Relaxed structures: Y2O3

Films of Y2O3 with (001) faces were cut to different thicknesses. Each has the bulk's composition, and bare surfaces. The in-plane lattice was held at the bulk's, and all atoms relaxed.

The (001) surface of Y2O3 (C2/m), 5.6 Å film, relaxed in HSE06:
10
Lattice="3.4799 0 0 -1.74 6.9681 0 0 0 18.2747" pbc="T T F"
Y 1.74 1.516 7.079
O 0 6.32 7.174
O 0 1.334 8.066
O 1.74 3.411 8.277
Y 1.74 5.647 8.449
Y 0 2.843 9.826
O 0 5.079 9.998
O 0 0.188 10.208
O 1.74 2.17 11.1
Y 1.74 0.006 11.196

The (001) surface of Y2O3 (C2/m), 5.6 Å film, relaxed in PBEsol:
10
Lattice="3.471 0 0 -1.7355 6.9158 0 0 0 18.2747" pbc="T T F"
Y 1.735 1.508 7.064
O 0 6.266 7.174
O 0 1.304 8.069
O 1.735 3.377 8.285
Y 1.735 5.617 8.454
Y 0 2.809 9.821
O 0 5.049 9.99
O 0 0.207 10.206
O 1.735 2.16 11.101
Y 1.735 0.002 11.211

The (001) surface of Y2O3 (C2/m), 5.6 Å film, relaxed in r2SCAN:
10
Lattice="3.4894 0 0 -1.7447 6.9734 0 0 0 18.2747" pbc="T T F"
Y 1.745 1.521 7.06
O 0 6.32 7.166
O 0 1.322 8.06
O 1.745 3.41 8.276
Y 1.745 5.659 8.448
Y 0 2.838 9.827
O 0 5.086 9.999
O 0 0.201 10.214
O 1.745 2.176 11.108
Y 1.745 0.002 11.215

The (001) surface of Y2O3 (C2/m), 5.6 Å film, relaxed in r2SCAN+rVV10:
10
Lattice="3.483 0 0 -1.7415 6.9409 0 0 0 18.2747" pbc="T T F"
Y 1.741 1.517 7.054
O 0 6.285 7.159
O 0 1.303 8.058
O 1.741 3.39 8.279
Y 1.741 5.64 8.448
Y 0 2.817 9.827
O 0 5.067 9.996
O 0 0.213 10.216
O 1.741 2.172 11.115
Y 1.741 0 11.221

The (001) surface of Y2O3 (C2/m), 14.0 Å film, relaxed in HSE06:
25
Lattice="3.4799 0 0 -1.74 6.9681 0 0 0 26.6982" pbc="T T F"
Y 1.74 1.193 6.873
O 0 6.119 7.329
O 0 1.052 7.884
O 1.74 3.131 8.032
Y 1.74 5.806 8.779
Y 0 2.737 9.355
O 0 4.92 10.025
O 0 0.548 10.419
O 1.74 2.868 11.04
Y 1.74 0.758 11.743
Y 0 3.967 12.216
O 0 5.995 13.059
O 0 1.522 13.349
O 1.74 4.018 13.639
Y 1.74 6.046 14.482
Y 1.74 2.286 14.955
O 1.74 0.176 15.658
O 0 2.496 16.279
O 1.74 5.092 16.674
Y 0 0.307 17.343
Y 0 4.206 17.919
O 0 6.881 18.666
O 0 1.992 18.814
O 1.74 3.893 19.37
Y 1.74 1.851 19.825

The (001) surface of Y2O3 (C2/m), 14.0 Å film, relaxed in PBEsol:
25
Lattice="3.471 0 0 -1.7355 6.9158 0 0 0 26.6982" pbc="T T F"
Y 1.735 1.199 6.879
O 0 6.075 7.353
O 0 1.047 7.906
O 1.735 3.129 8.052
Y 1.735 5.769 8.798
Y 0 2.72 9.375
O 0 4.903 10.056
O 0 0.553 10.419
O 1.735 2.853 11.042
Y 1.735 0.748 11.744
Y 0 3.934 12.22
O 0 5.951 13.068
O 0 1.511 13.349
O 1.735 3.986 13.631
Y 1.735 6.003 14.479
Y 1.735 2.274 14.954
O 1.735 0.169 15.657
O 0 2.468 16.279
O 1.735 5.034 16.643
Y 0 0.301 17.324
Y 0 4.168 17.9
O 0 6.808 18.646
O 0 1.975 18.793
O 1.735 3.862 19.345
Y 1.735 1.822 19.819

The (001) surface of Y2O3 (C2/m), 14.0 Å film, relaxed in r2SCAN:
25
Lattice="3.4894 0 0 -1.7447 6.9734 0 0 0 26.6982" pbc="T T F"
Y 1.745 1.212 6.848
O 0 6.134 7.311
O 0 1.066 7.87
O 1.745 3.166 8.025
Y 1.745 5.811 8.765
Y 0 2.747 9.351
O 0 4.941 10.029
O 0 0.554 10.404
O 1.745 2.874 11.031
Y 1.745 0.754 11.735
Y 0 3.969 12.214
O 0 6 13.06
O 0 1.523 13.349
O 1.745 4.02 13.638
Y 1.745 6.051 14.485
Y 1.745 2.293 14.963
O 1.745 0.173 15.667
O 0 2.492 16.294
O 1.745 5.079 16.669
Y 0 0.3 17.347
Y 0 4.209 17.933
O 0 6.854 18.673
O 0 1.98 18.828
O 1.745 3.886 19.388
Y 1.745 1.835 19.85

The (001) surface of Y2O3 (C2/m), 14.0 Å film, relaxed in r2SCAN+rVV10:
25
Lattice="3.483 0 0 -1.7415 6.9409 0 0 0 26.6982" pbc="T T F"
Y 1.741 1.224 6.854
O 0 6.113 7.313
O 0 1.076 7.878
O 1.741 3.18 8.038
Y 1.741 5.785 8.768
Y 0 2.743 9.364
O 0 4.935 10.045
O 0 0.559 10.4
O 1.741 2.863 11.034
Y 1.741 0.741 11.729
Y 0 3.943 12.22
O 0 5.971 13.061
O 0 1.516 13.349
O 1.741 4.002 13.637
Y 1.741 6.03 14.478
Y 1.741 2.291 14.97
O 1.741 0.17 15.665
O 0 2.474 16.299
O 1.741 5.038 16.653
Y 0 0.289 17.335
Y 0 4.188 17.931
O 0 6.793 18.66
O 0 1.957 18.82
O 1.741 3.86 19.386
Y 1.741 1.809 19.845

The (001) surface of Y2O3 (C2/m), 22.5 Å film, relaxed in HSE06:
40
Lattice="3.4799 0 0 -1.74 6.9681 0 0 0 35.1218" pbc="T T F"
Y 1.74 1.198 6.862
O 0 6.119 7.312
O 0 1.052 7.871
O 1.74 3.136 8.022
Y 1.74 5.796 8.756
Y 0 2.732 9.349
O 0 4.92 10.017
O 0 0.531 10.398
O 1.74 2.849 11.023
Y 1.74 0.731 11.715
Y 0 3.971 12.206
O 0 5.995 13.066
O 0 1.495 13.337
O 1.74 4.002 13.612
Y 1.74 6.044 14.498
Y 1.74 2.233 14.895
O 1.74 0.16 15.713
O 0 2.442 16.226
O 1.74 4.985 16.528
Y 0 0.378 17.468
Y 0 4.188 17.654
O 0 6.55 18.593
O 0 2.124 18.896
O 1.74 4.407 19.409
Y 1.74 2.333 20.227
Y 0 5.49 20.623
O 1.74 0.564 21.51
O 0 3.071 21.785
O 1.74 5.539 22.056
Y 0 0.595 22.916
Y 1.74 3.835 23.407
O 1.74 1.718 24.099
O 0 4.035 24.724
O 1.74 6.614 25.105
Y 0 1.834 25.773
Y 0 5.738 26.366
O 1.74 1.431 27.1
O 0 3.514 27.25
O 1.74 5.415 27.81
Y 1.74 3.368 28.26

The (001) surface of Y2O3 (C2/m), 22.5 Å film, relaxed in PBEsol:
40
Lattice="3.471 0 0 -1.7355 6.9158 0 0 0 35.1218" pbc="T T F"
Y 1.735 1.221 6.883
O 0 6.091 7.349
O 0 1.063 7.907
O 1.735 3.15 8.057
Y 1.735 5.774 8.788
Y 0 2.731 9.384
O 0 4.917 10.062
O 0 0.552 10.41
O 1.735 2.846 11.042
Y 1.735 0.731 11.727
Y 0 3.948 12.229
O 0 5.963 13.089
O 0 1.496 13.347
O 1.735 3.984 13.625
Y 1.735 6.012 14.51
Y 1.735 2.228 14.908
O 1.735 0.156 15.728
O 0 2.417 16.235
O 1.735 4.941 16.526
Y 0 0.377 17.464
Y 0 4.154 17.658
O 0 6.506 18.596
O 0 2.115 18.887
O 1.735 4.376 19.394
Y 1.735 2.304 20.214
Y 0 5.436 20.612
O 1.735 0.548 21.497
O 0 3.036 21.775
O 1.735 5.485 22.033
Y 0 0.584 22.893
Y 1.735 3.801 23.394
O 1.735 1.686 24.08
O 0 3.98 24.712
O 1.735 6.53 25.059
Y 0 1.801 25.738
Y 0 5.674 26.334
O 1.735 1.382 27.065
O 0 3.469 27.215
O 1.735 5.356 27.773
Y 1.735 3.311 28.239

The (001) surface of Y2O3 (C2/m), 22.5 Å film, relaxed in r2SCAN:
40
Lattice="3.4894 0 0 -1.7447 6.9734 0 0 0 35.1218" pbc="T T F"
Y 1.745 1.226 6.825
O 0 6.143 7.281
O 0 1.078 7.845
O 1.745 3.181 8.005
Y 1.745 5.809 8.73
Y 0 2.751 9.335
O 0 4.949 10.011
O 0 0.545 10.368
O 1.745 2.86 11.005
Y 1.745 0.73 11.692
Y 0 3.978 12.196
O 0 6.007 13.056
O 0 1.503 13.322
O 1.745 4.012 13.604
Y 1.745 6.057 14.492
Y 1.745 2.243 14.889
O 1.745 0.161 15.712
O 0 2.443 16.224
O 1.745 4.985 16.522
Y 0 0.38 17.466
Y 0 4.19 17.656
O 0 6.558 18.6
O 0 2.126 18.898
O 1.745 4.409 19.41
Y 1.745 2.326 20.233
Y 0 5.486 20.63
O 1.745 0.557 21.518
O 0 3.067 21.8
O 1.745 5.536 22.065
Y 0 0.592 22.926
Y 1.745 3.84 23.43
O 1.745 1.709 24.117
O 0 4.024 24.754
O 1.745 6.594 25.111
Y 0 1.819 25.787
Y 0 5.734 26.392
O 1.745 1.388 27.117
O 0 3.492 27.277
O 1.745 5.4 27.841
Y 1.745 3.344 28.297

The (001) surface of Y2O3 (C2/m), 22.5 Å film, relaxed in r2SCAN+rVV10:
40
Lattice="3.483 0 0 -1.7415 6.9409 0 0 0 35.1218" pbc="T T F"
Y 1.741 1.243 6.842
O 0 6.128 7.295
O 0 1.092 7.864
O 1.741 3.2 8.029
Y 1.741 5.788 8.743
Y 0 2.751 9.359
O 0 4.949 10.04
O 0 0.555 10.375
O 1.741 2.854 11.017
Y 1.741 0.723 11.697
Y 0 3.96 12.211
O 0 5.985 13.07
O 0 1.501 13.329
O 1.741 3.998 13.612
Y 1.741 6.036 14.5
Y 1.741 2.238 14.896
O 1.741 0.159 15.722
O 0 2.429 16.229
O 1.741 4.957 16.519
Y 0 0.379 17.465
Y 0 4.169 17.657
O 0 6.532 18.603
O 0 2.119 18.893
O 1.741 4.389 19.4
Y 1.741 2.31 20.226
Y 0 5.453 20.622
O 1.741 0.55 21.509
O 0 3.047 21.792
O 1.741 5.505 22.052
Y 0 0.588 22.911
Y 1.741 3.826 23.425
O 1.741 1.694 24.105
O 0 3.993 24.747
O 1.741 6.54 25.082
Y 0 1.797 25.763
Y 0 5.702 26.379
O 1.741 1.348 27.092
O 0 3.457 27.258
O 1.741 5.361 27.827
Y 1.741 3.305 28.28
